Relaxed structures: SrIn

The crystal structure of SrIn was changed from R-3m to Cmcm, CuPt type, P63/mmc or CsCl type. The composition was held, and the atoms and the lattice relaxed within each structure's symmetry.

SrIn (R-3m), started as R-3m, relaxed in r2SCAN (our DFT code):
{"group": "R-3m", "cell": {"a": 5.101, "c": 19.453}, "sites": [["In", "6c", 0, 0, 0.308], ["Sr", "6c", 0, 0, 0.1]]}

SrIn (R-3m), started as R-3m, relaxed in PBEsol (our DFT code):
{"group": "R-3m", "cell": {"a": 5.047, "c": 19.093}, "sites": [["In", "6c", 0, 0, 0.309], ["Sr", "6c", 0, 0, 0.1008]]}

SrIn (R-3m), started as R-3m, relaxed in MS1 (VASP):
{"group": "R-3m", "cell": {"a": 5.068, "c": 20.262}, "sites": [["In", "6c", 0, 0, 0.3106], ["Sr", "6c", 0, 0, 0.0984]]}

SrIn (R-3m), started as R-3m, relaxed in r2SCAN+D3(BJ)-ATM (our DFT code):
{"group": "R-3m", "cell": {"a": 5.081, "c": 19.212}, "sites": [["In", "6c", 0, 0, 0.3078], ["Sr", "6c", 0, 0, 0.1006]]}

SrIn (R-3m), started as R-3m, relaxed in HSE06 (our DFT code):
{"group": "R-3m", "cell": {"a": 5.099, "c": 19.706}, "sites": [["In", "6c", 0, 0, 0.3092], ["Sr", "6c", 0, 0, 0.0997]]}

SrIn (R-3m), started as R-3m, relaxed in HSE12s (our DFT code):
{"group": "R-3m", "cell": {"a": 5.104, "c": 19.772}, "sites": [["In", "6c", 0, 0, 0.3095], ["Sr", "6c", 0, 0, 0.0997]]}

SrIn (Cmcm), unstable to distortion according to a learned potential, relaxed in r2SCAN (our DFT code):
{"group": "Cmcm", "cell": {"a": 4.381, "b": 12.834, "c": 5.009}, "sites": [["In", "4c", 0, 0.428, 0.25], ["Sr", "4c", 0, 0.1457, 0.25]]}

SrIn (Cmcm), unstable to distortion according to a learned potential, relaxed in PBEsol (our DFT code):
{"group": "Cmcm", "cell": {"a": 4.226, "b": 12.772, "c": 4.988}, "sites": [["In", "4c", 0, 0.4286, 0.25], ["Sr", "4c", 0, 0.1483, 0.25]]}

SrIn (Cmcm), unstable to distortion according to a learned potential, relaxed in MS1 (VASP):
{"group": "Cmcm", "cell": {"a": 4.394, "b": 12.928, "c": 5.016}, "sites": [["In", "4c", 0, 0.4298, 0.25], ["Sr", "4c", 0, 0.1467, 0.25]]}

SrIn (Cmcm), unstable to distortion according to a learned potential, relaxed in r2SCAN+D3(BJ)-ATM (our DFT code):
{"group": "Cmcm", "cell": {"a": 4.338, "b": 12.779, "c": 4.991}, "sites": [["In", "4c", 0, 0.428, 0.25], ["Sr", "4c", 0, 0.1465, 0.25]]}

SrIn (Cmcm), unstable to distortion according to a learned potential, relaxed in HSE06 (our DFT code):
{"group": "Cmcm", "cell": {"a": 4.409, "b": 12.903, "c": 5.002}, "sites": [["In", "4c", 0, 0.4297, 0.25], ["Sr", "4c", 0, 0.1473, 0.25]]}

SrIn (Cmcm), unstable to distortion according to a learned potential, relaxed in HSE12s (our DFT code):
{"group": "Cmcm", "cell": {"a": 4.447, "b": 12.904, "c": 4.994}, "sites": [["In", "4c", 0, 0.4301, 0.25], ["Sr", "4c", 0, 0.1473, 0.25]]}

SrIn (R-3m), started as CuPt type, unstable to distortion according to a learned potential, relaxed in r2SCAN (our DFT code):
{"group": "R-3m", "cell": {"a": 4.026, "c": 15.658}, "sites": [["In", "3b", 0, 0, 0.5], ["Sr", "3a", 0, 0, 0]]}

SrIn (R-3m), started as CuPt type, unstable to distortion according to a learned potential, relaxed in PBEsol (our DFT code):
{"group": "R-3m", "cell": {"a": 3.931, "c": 15.594}, "sites": [["In", "3b", 0, 0, 0.5], ["Sr", "3a", 0, 0, 0]]}

SrIn (R-3m), started as CuPt type, unstable to distortion according to a learned potential, relaxed in MS1 (VASP):
{"group": "R-3m", "cell": {"a": 4.032, "c": 15.748}, "sites": [["In", "3b", 0, 0, 0.5], ["Sr", "3a", 0, 0, 0]]}

SrIn (R-3m), started as CuPt type, unstable to distortion according to a learned potential, relaxed in r2SCAN+D3(BJ)-ATM (our DFT code):
{"group": "R-3m", "cell": {"a": 3.991, "c": 15.628}, "sites": [["In", "3b", 0, 0, 0.5], ["Sr", "3a", 0, 0, 0]]}

SrIn (R-3m), started as CuPt type, unstable to distortion according to a learned potential, relaxed in HSE06 (our DFT code):
{"group": "R-3m", "cell": {"a": 3.999, "c": 16.024}, "sites": [["In", "3b", 0, 0, 0.5], ["Sr", "3a", 0, 0, 0]]}

SrIn (R-3m), started as CuPt type, unstable to distortion according to a learned potential, relaxed in HSE12s (our DFT code):
{"group": "R-3m", "cell": {"a": 4.005, "c": 16.055}, "sites": [["In", "3b", 0, 0, 0.5], ["Sr", "3a", 0, 0, 0]]}

SrIn (P63/mmc), unstable to distortion according to a learned potential, relaxed in r2SCAN (our DFT code):
{"group": "P6_3/mmc", "cell": {"a": 4.817, "c": 16.662}, "sites": [["In", "2b", 0, 0, 0.25], ["In", "2c", "1/3", "2/3", 0.25], ["Sr", "4f", "1/3", "2/3", 0.6131]]}

SrIn (P63/mmc), unstable to distortion according to a learned potential, relaxed in PBEsol (our DFT code):
{"group": "P6_3/mmc", "cell": {"a": 4.812, "c": 15.689}, "sites": [["In", "2b", 0, 0, 0.25], ["In", "2c", "1/3", "2/3", 0.25], ["Sr", "4f", "1/3", "2/3", 0.6097]]}

SrIn (P63/mmc), unstable to distortion according to a learned potential, relaxed in MS1 (VASP):
{"group": "P6_3/mmc", "cell": {"a": 4.832, "c": 16.442}, "sites": [["In", "2b", 0, 0, 0.25], ["In", "2c", "1/3", "2/3", 0.25], ["Sr", "4f", "1/3", "2/3", 0.6115]]}

SrIn (P63/mmc), unstable to distortion according to a learned potential, relaxed in r2SCAN+D3(BJ)-ATM (our DFT code):
{"group": "P6_3/mmc", "cell": {"a": 4.804, "c": 16.432}, "sites": [["In", "2b", 0, 0, 0.25], ["In", "2c", "1/3", "2/3", 0.25], ["Sr", "4f", "1/3", "2/3", 0.6119]]}

SrIn (P63/mmc), unstable to distortion according to a learned potential, relaxed in HSE06 (our DFT code):
{"group": "P6_3/mmc", "cell": {"a": 4.824, "c": 16.696}, "sites": [["In", "2b", 0, 0, 0.25], ["In", "2c", "1/3", "2/3", 0.25], ["Sr", "4f", "1/3", "2/3", 0.6122]]}

SrIn (P63/mmc), unstable to distortion according to a learned potential, relaxed in HSE12s (our DFT code):
{"group": "P6_3/mmc", "cell": {"a": 4.831, "c": 16.692}, "sites": [["In", "2b", 0, 0, 0.25], ["In", "2c", "1/3", "2/3", 0.25], ["Sr", "4f", "1/3", "2/3", 0.6121]]}

SrIn (Pm-3m), unstable to distortion according to a learned potential, relaxed in r2SCAN (our DFT code):
{"group": "Pm-3m", "cell": {"a": 4.06}, "sites": [["In", "1b", 0.5, 0.5, 0.5], ["Sr", "1a", 0, 0, 0]]}

SrIn (Pm-3m), unstable to distortion according to a learned potential, relaxed in PBEsol (our DFT code):
{"group": "Pm-3m", "cell": {"a": 4.001}, "sites": [["In", "1b", 0.5, 0.5, 0.5], ["Sr", "1a", 0, 0, 0]]}

SrIn (Pm-3m), unstable to distortion according to a learned potential, relaxed in MS1 (VASP):
{"group": "Pm-3m", "cell": {"a": 4.081}, "sites": [["In", "1b", 0.5, 0.5, 0.5], ["Sr", "1a", 0, 0, 0]]}

SrIn (Pm-3m), unstable to distortion according to a learned potential, relaxed in r2SCAN+D3(BJ)-ATM (our DFT code):
{"group": "Pm-3m", "cell": {"a": 4.036}, "sites": [["In", "1b", 0.5, 0.5, 0.5], ["Sr", "1a", 0, 0, 0]]}

SrIn (Pm-3m), unstable to distortion according to a learned potential, relaxed in HSE06 (our DFT code):
{"group": "Pm-3m", "cell": {"a": 4.064}, "sites": [["In", "1b", 0.5, 0.5, 0.5], ["Sr", "1a", 0, 0, 0]]}

SrIn (Pm-3m), unstable to distortion according to a learned potential, relaxed in HSE12s (our DFT code):
{"group": "Pm-3m", "cell": {"a": 4.07}, "sites": [["In", "1b", 0.5, 0.5, 0.5], ["Sr", "1a", 0, 0, 0]]}
